ZrTiTa2Ir4Si4 (Pm)

ZrTiTa2Ir4Si4 was built from TiTaIr2Si2 (Pmc21; itself made from TiIrSi by substitution) by replacing 50% of the Ti by Zr in an ordered pattern.

Structure relaxed by PBE in the program VASP. Relaxed separately: the machine-learned potential PET-OMat-S.

Computing times, on virtual CPUs of a shared server
Method | k-points | One run
PBE (VASP) | 9×5×5 | 3.6 min on 4 CPUs
r2SCAN (VASP) | 9×5×5 | 3.1 min on 6 CPUs
PET-OMat-S | n/a | under 1 s on 1 CPU
One run is the wall time to compute the 12-atom cell from scratch, at fixed geometry with those k-points, plus any analysis of its bands, orbitals and charges, which differs between methods.

The density of states is a broadened average over interpolated bands, and can be 20% or more from the value at the Fermi level itself.

data_ZrTiTa2Ir4Si4
_symmetry_space_group_name_H-M 'Pm'
_symmetry_Int_Tables_number 6
_cell_length_a 6.421
_cell_length_b 3.869
_cell_length_c 7.336
_cell_angle_alpha 90
_cell_angle_beta 90.21
_cell_angle_gamma 90
loop_
_atom_site_label
_atom_site_fract_x
_atom_site_fract_y
_atom_site_fract_z
Si1 0.7694 0.5 0.6293
Si2 0.2727 0.5 0.3755
Si3 0.2383 0 0.8696
Si4 0.7222 0 0.1256
Zr1 0.0213 0.5 0.0719
Ti1 0.5233 0.5 0.9263
Ta1 0.9764 0 0.4276
Ta2 0.4787 0 0.5747
Ir1 0.1502 0.5 0.6854
Ir2 0.6489 0.5 0.3157
Ir3 0.8484 0 0.8103
Ir4 0.3502 0 0.1882

Method | Formation energy (eV/atom) | Volume per atom (Å³) | Bulk modulus (GPa) | Density of states within 0.4 eV of E_F (states/eV per atom)
PBE | −0.930 | 15.19 | n/a | 0.50
PET-OMat-S | −0.936 | 15.17 | 229 | n/a

It has no band gap in PBE, and the states at the Fermi level are mainly Ir d and Ta d.

At 0 K, PET-OMat-S finds no imaginary vibration in a supercell of 48 atoms.